NaLiS2 (P-3m1)

NaLiS2 was built from NaLiS2 (P63/mmc; itself made from NaS by substitution) by rearranging the Li and Na atoms into a pattern of space group P-3m1.

How was it computed?
We optimised the atoms and lattice with plane-wave PBEsol in Quantum ESPRESSO, keeping the symmetry. We then ran the hybrid HSE06@PBE (GPAW) on the result.

Computing times, on virtual CPUs of a shared server
Method | k-points | One run
PBEsol (Quantum ESPRESSO) | 7×7×1 | 3.3 min on 4 CPUs
TPSS (VASP) | 7×7×1 | not given
HSE06@PBE (GPAW) | 4×4×1 | not given
One run is the wall time to compute the 16-atom cell from scratch, at fixed geometry with those k-points, plus any analysis of its bands, orbitals and charges, which differs between methods.

A machine-learned potential finds that this structure, once disturbed, distorts and gains at least 6 meV per atom. The formation energy's elemental references include the S8 molecule.

Where are the atoms?
{"space_group": "P-3m1 (No. 164)", "abc_angstrom": [4.222, 4.222, 19.694], "angles": [90, 90, 120], "sites": [["Li", "2d", 0.6667, 0.3333, 0.1198], ["Na", "2d", 0.3333, 0.6667, 0.3801], ["Na", "2c", 0, 0, 0.2485], ["Li", "1a", 0, 0, 0], ["Li", "1b", 0, 0, 0.5], ["S", "2d", 0.3333, 0.6667, 0.0636], ["S", "2d", 0.6667, 0.3333, 0.436], ["S", "2d", 0.3333, 0.6667, 0.1725], ["S", "2d", 0.6667, 0.3333, 0.3252]]}

What does the calculation predict?
Method | Band gap (eV) | Formation energy (eV/atom) | Volume per atom (Å³)
PBEsol | 1.08 | −0.874 | 19.01
HSE06@PBE | 2.22 | n/a | n/a

In PBEsol the gap is nearly direct in this ordered cell; the valence edge is mainly S p; the conduction edge is mainly S p and S s.

What is known of its stability?
At 0 K, the machine-learned potential MACE-MPA-0+D3(BJ) finds it unstable, with imaginary vibration in a supercell of 64 atoms (down to 42i cm⁻¹). In PBEsol another ordering, of space group P63/mmc, lies 31 meV/atom lower.